Relaxed structures: Ga4P3As

In Ga4P3As, a fraction x of the Ga atoms was replaced by Al. Every composition used one cell of 8 atoms with 4 of these sites, and the atoms and the lattice relaxed.

Ga4P3As (Cm), relaxed in LDA (GPAW):
{"group": "Cm", "cell": {"a": 12.858, "b": 3.878, "c": 6.715, "beta": 100.04}, "sites": [["As", "2a", 0.1871, 0, 0.062], ["Ga", "2a", 0.0013, 0.5, 0.5001], ["Ga", "2a", 0.251, 0, 0.7437], ["Ga", "2a", 0.2525, 0.5, 0.2575], ["Ga", "2a", 0.4953, 0.5, 0.9987], ["P", "2a", 0.1877, 0.5, 0.5629], ["P", "2a", 0.4368, 0, 0.8099], ["P", "2a", 0.4385, 0.5, 0.3152]]}

Ga4P3As (Cm), relaxed in PBE (CP2K):
{"group": "Cm", "cell": {"a": 13.083, "b": 3.944, "c": 6.833, "beta": 100.02}, "sites": [["As", "2a", 0.313, 0.5, 0.9355], ["Ga", "2a", 0.0058, 0, 0.0042], ["Ga", "2a", 0.2473, 0, 0.7377], ["Ga", "2a", 0.2485, 0.5, 0.2547], ["Ga", "2a", 0.4984, 0, 0.5033], ["P", "2a", 0.0616, 0, 0.6868], ["P", "2a", 0.0633, 0.5, 0.1932], ["P", "2a", 0.3122, 0, 0.4345]]}

AlGa3P3As (Cm), relaxed in PBEsol (our DFT code):
{"group": "Cm", "cell": {"a": 12.896, "b": 3.889, "c": 6.737, "beta": 100.03}, "sites": [["Al", "2a", 0.0054, 0, 0.0018], ["As", "2a", 0.3128, 0.5, 0.9377], ["Ga", "2a", 0.247, 0, 0.7412], ["Ga", "2a", 0.249, 0.5, 0.257], ["Ga", "2a", 0.4986, 0, 0.5], ["P", "2a", 0.0614, 0, 0.6842], ["P", "2a", 0.0634, 0.5, 0.1911], ["P", "2a", 0.3124, 0, 0.4371]]}

AlGa3P3As (Cm), relaxed in LDA (GPAW):
{"group": "Cm", "cell": {"a": 12.863, "b": 3.878, "c": 6.715, "beta": 100.03}, "sites": [["Al", "2a", 0.4947, 0.5, 0.9981], ["As", "2a", 0.1865, 0, 0.0621], ["Ga", "2a", 0.0013, 0.5, 0.5001], ["Ga", "2a", 0.251, 0, 0.7441], ["Ga", "2a", 0.2527, 0.5, 0.2576], ["P", "2a", 0.1877, 0.5, 0.563], ["P", "2a", 0.4372, 0, 0.8105], ["P", "2a", 0.4387, 0.5, 0.3145]]}

Al2Ga2P3As (Cm), relaxed in PBEsol (our DFT code):
{"group": "Cm", "cell": {"a": 12.913, "b": 3.894, "c": 6.744, "beta": 100.01}, "sites": [["Al", "2a", 0.0052, 0, 0.0017], ["Al", "2a", 0.247, 0, 0.7421], ["As", "2a", 0.313, 0.5, 0.9384], ["Ga", "2a", 0.2492, 0.5, 0.2573], ["Ga", "2a", 0.4985, 0, 0.499], ["P", "2a", 0.0609, 0, 0.6837], ["P", "2a", 0.0637, 0.5, 0.1906], ["P", "2a", 0.3126, 0, 0.4371]]}

Al2Ga2P3As (Cm), relaxed in LDA (GPAW):
{"group": "Cm", "cell": {"a": 12.864, "b": 3.88, "c": 6.714, "beta": 100.01}, "sites": [["Al", "2a", 0.2529, 0.5, 0.2574], ["Al", "2a", 0.495, 0.5, 0.9982], ["As", "2a", 0.1868, 0, 0.0627], ["Ga", "2a", 0.0014, 0.5, 0.5006], ["Ga", "2a", 0.2508, 0, 0.7438], ["P", "2a", 0.1878, 0.5, 0.5618], ["P", "2a", 0.4369, 0, 0.8108], ["P", "2a", 0.4384, 0.5, 0.3146]]}

Al2Ga2P3As (Cm), relaxed in r2SCAN (our DFT code):
{"group": "Cm", "cell": {"a": 12.936, "b": 3.901, "c": 6.755, "beta": 100.02}, "sites": [["Al", "2a", 0.2529, 0.5, 0.2575], ["Al", "2a", 0.4951, 0.5, 0.9982], ["As", "2a", 0.187, 0, 0.0621], ["Ga", "2a", 0.0014, 0.5, 0.5009], ["Ga", "2a", 0.2507, 0, 0.7432], ["P", "2a", 0.1876, 0.5, 0.5626], ["P", "2a", 0.4365, 0, 0.8099], ["P", "2a", 0.4388, 0.5, 0.3156]]}

Al2Ga2P3As (Cm), relaxed in PBE (CP2K):
{"group": "Cm", "cell": {"a": 13.074, "b": 3.94, "c": 6.822, "beta": 100.03}, "sites": [["Al", "2a", 0.2529, 0.5, 0.2584], ["Al", "2a", 0.4944, 0.5, 0.9976], ["As", "2a", 0.1864, 0, 0.0637], ["Ga", "2a", 0.0018, 0.5, 0.4997], ["Ga", "2a", 0.2513, 0, 0.7445], ["P", "2a", 0.1881, 0.5, 0.5623], ["P", "2a", 0.437, 0, 0.8101], ["P", "2a", 0.4381, 0.5, 0.3137]]}

Al3GaP3As (Cm), relaxed in PBEsol (our DFT code):
{"group": "Cm", "cell": {"a": 12.928, "b": 3.899, "c": 6.752, "beta": 100.03}, "sites": [["Al", "2a", 0.0048, 0, 0.0016], ["Al", "2a", 0.2474, 0, 0.7416], ["Al", "2a", 0.2491, 0.5, 0.2569], ["As", "2a", 0.3127, 0.5, 0.938], ["Ga", "2a", 0.4987, 0, 0.5], ["P", "2a", 0.0614, 0, 0.6843], ["P", "2a", 0.0632, 0.5, 0.1908], ["P", "2a", 0.3127, 0, 0.4369]]}

Al3GaP3As (Cm), relaxed in LDA (GPAW):
{"group": "Cm", "cell": {"a": 12.863, "b": 3.88, "c": 6.717, "beta": 100.04}, "sites": [["Al", "2a", 0.251, 0, 0.7435], ["Al", "2a", 0.2524, 0.5, 0.2579], ["Al", "2a", 0.4953, 0.5, 0.9984], ["As", "2a", 0.1871, 0, 0.062], ["Ga", "2a", 0.0013, 0.5, 0.5001], ["P", "2a", 0.1881, 0.5, 0.5634], ["P", "2a", 0.4366, 0, 0.8105], ["P", "2a", 0.4381, 0.5, 0.3142]]}

Al3GaP3As (Cm), relaxed in r2SCAN (our DFT code):
{"group": "Cm", "cell": {"a": 12.948, "b": 3.905, "c": 6.763, "beta": 100.03}, "sites": [["Al", "2a", 0.0045, 0, 0.0016], ["Al", "2a", 0.2475, 0, 0.742], ["Al", "2a", 0.2492, 0.5, 0.2566], ["As", "2a", 0.3127, 0.5, 0.9379], ["Ga", "2a", 0.4988, 0, 0.4999], ["P", "2a", 0.0616, 0, 0.6849], ["P", "2a", 0.0633, 0.5, 0.1902], ["P", "2a", 0.3125, 0, 0.4369]]}

Al4P3As (Cm), relaxed in LDA (GPAW):
{"group": "Cm", "cell": {"a": 12.864, "b": 3.88, "c": 6.718, "beta": 100.04}, "sites": [["Al", "2a", 0.0012, 0.5, 0.5001], ["Al", "2a", 0.2511, 0, 0.7435], ["Al", "2a", 0.2526, 0.5, 0.2578], ["Al", "2a", 0.4951, 0.5, 0.9986], ["As", "2a", 0.187, 0, 0.0618], ["P", "2a", 0.1876, 0.5, 0.5631], ["P", "2a", 0.4369, 0, 0.8098], ["P", "2a", 0.4386, 0.5, 0.3154]]}
